Relaxed structures: Ba2ZnBi2

In Ba2ZnBi2, every Bi atom was replaced by As or Sb. Each began in the structure of Ba2ZnBi2, and the atoms and the lattice relaxed within its symmetry.

Ba2ZnBi2 (Ibam), relaxed in PBEsol (VASP):
{"group": "Ibam", "cell": {"a": 7.241, "b": 14.262, "c": 7.041}, "sites": [["Ba", "8j", 0.2088, 0.1345, 0], ["Bi", "8j", 0.2098, 0.3862, 0], ["Zn", "4b", 0, 0.5, 0.25]]}

Ba2ZnAs2 (Ibam), relaxed in PBEsol (VASP):
{"group": "Ibam", "cell": {"a": 6.823, "b": 13.346, "c": 6.502}, "sites": [["As", "8j", 0.2025, 0.392, 0], ["Ba", "8j", 0.1978, 0.1384, 0], ["Zn", "4b", 0, 0.5, 0.25]]}

Ba2ZnSb2 (Ibam), relaxed in PBEsol (VASP):
{"group": "Ibam", "cell": {"a": 7.134, "b": 14.046, "c": 6.91}, "sites": [["Ba", "8j", 0.2057, 0.136, 0], ["Sb", "8j", 0.2067, 0.3889, 0], ["Zn", "4b", 0, 0.5, 0.25]]}

Ba2ZnSb2 (Ibam), held on the lattice of Ba2ZnBi2, relaxed in PBEsol (VASP):
{"group": "Ibam", "cell": {"a": 7.241, "b": 14.262, "c": 7.041}, "sites": [["Ba", "8j", 0.2082, 0.1354, 0], ["Sb", "8j", 0.2046, 0.39, 0], ["Zn", "4b", 0, 0.5, 0.25]]}
